Computed properties of Lu4ZrAg5 (P4/mmm)

This crystal was derived from Sc4ZrAg5 (P4/mmm) by replacing Sc by Lu.

Structure relaxed by r2SCAN in a DFT program. Relaxed separately: the hybrid HSE06, PBEsol and the machine-learned potential PET-OMat-S.

Computing times, on virtual CPUs of a shared AMD EPYC server
Method | k-points | One run
r2SCAN | 9×9×2 | 63 s on 1 CPU
PBEsol | 9×9×2 | 47 s on 1 CPU
r2SCAN+SOC | 9×9×2 | 68 s on 4 CPUs
HSE06 | 9×9×2 | 62 s on 8 CPUs
HSE12s | 9×9×2 | 56 s on 8 CPUs
PET-OMat-S | n/a | under 1 s on 1 CPU
One run is the wall time to compute the 10-atom cell from scratch, at fixed geometry with those k-points, plus any analysis of its bands, orbitals and charges, which differs between methods.

HSE06 tends to make a metal's bands too wide and its moments too large, so a GGA is often nearer to measurement. The density of states is a broadened average over interpolated bands, and can be 20% or more from the value at the Fermi level itself.

data_Lu4ZrAg5
_symmetry_space_group_name_H-M 'P4/mmm'
_symmetry_Int_Tables_number 123
_cell_length_a 3.507
_cell_length_b 3.507
_cell_length_c 17.652
_cell_angle_alpha 90
_cell_angle_beta 90
_cell_angle_gamma 90
loop_
_atom_site_label
_atom_site_fract_x
_atom_site_fract_y
_atom_site_fract_z
Lu1 0 0 0.1978
Lu2 0 0 0.3988
Zr1 0 0 0
Ag1 0.5 0.5 0.5
Ag2 0.5 0.5 0.0958
Ag3 0.5 0.5 0.2985

Formation energy (eV/atom): r2SCAN gives −0.237, HSE06 gives −0.234, PBEsol gives −0.253, PET-OMat-S gives −0.268
Volume per atom (Å³): r2SCAN gives 21.71, HSE06 gives 22.34, PBEsol gives 21.08, PET-OMat-S gives 22.07
Bulk modulus (GPa): r2SCAN gives 86, PBEsol gives 89, PET-OMat-S gives 75
Density of states at E_F (states/eV per atom): r2SCAN gives 0.76, HSE06 gives 0.61, PBEsol gives 0.78
Shear modulus (GPa): r2SCAN gives 29, PBEsol gives 31, PET-OMat-S gives 27
Debye temperature from elasticity (K): r2SCAN gives 203, PBEsol gives 207, PET-OMat-S gives 194

It has no band gap in r2SCAN, and the states at the Fermi level are mainly Lu d and Zr d. It has none in HSE06 or HSE12s either.

At 0 K, PBEsol finds no imaginary vibration at the zone centre.